Crystal record: MoPd9Au2 (I4/mmm)

This crystal was modelled from CrPd9Au2 (P4/mmm) by rearranging the Cr and Au atoms into a pattern of space group I4/mmm, then replacing Cr by Mo.

Structure relaxed by r2SCAN in the program VASP. Relaxed separately: PBEsol (VASP) and the machine-learned potential MACE-MPA-0.

Computing times, on virtual CPUs of a shared AMD EPYC server
Method | k-points | One run
r2SCAN (VASP) | 5×5×5 | 3.1 min on 16 CPUs
PBEsol (VASP) | 5×5×5 | 2.4 min on 8 CPUs
TM (VASP) | 5×5×5 | 4.4 min on 8 CPUs
TPSS (VASP) | 5×5×5 | 5.5 min on 8 CPUs
MACE-MPA-0 | n/a | under 1 s on 1 CPU
One run is the wall time to compute the 24-atom cell from scratch, at fixed geometry with those k-points, plus any analysis of its bands, orbitals and charges, which differs between methods.

The density of states is a broadened average over interpolated bands, and can be 20% or more from the value at the Fermi level itself.

data_MoPd9Au2
_symmetry_space_group_name_H-M 'I4/mmm'
_symmetry_Int_Tables_number 139
_cell_length_a 5.628
_cell_length_b 5.628
_cell_length_c 23.303
_cell_angle_alpha 90
_cell_angle_beta 90
_cell_angle_gamma 90
loop_
_atom_site_label
_atom_site_fract_x
_atom_site_fract_y
_atom_site_fract_z
Mo1 0 0 0.085
Au1 0 0 0.4181
Pd1 0 0.5 0.0812
Pd2 0.2442 0.2442 0.1635
Pd3 0 0.5 0.25
Pd4 0.2396 0.2396 0
Au2 0 0 0.2513

Property | r2SCAN | PBEsol | MACE-MPA-0
Volume per atom (Å³) | 15.38 | 14.93 | 15.76
Bulk modulus (GPa) | n/a | n/a | 164
Density of states within 0.4 eV of E_F (states/eV per atom) | 0.94 | 1.01 | n/a

It has no band gap in r2SCAN, and the states at the Fermi level are mainly Pd d.

At 0 K, MACE-MPA-0 finds no imaginary vibration at the zone centre.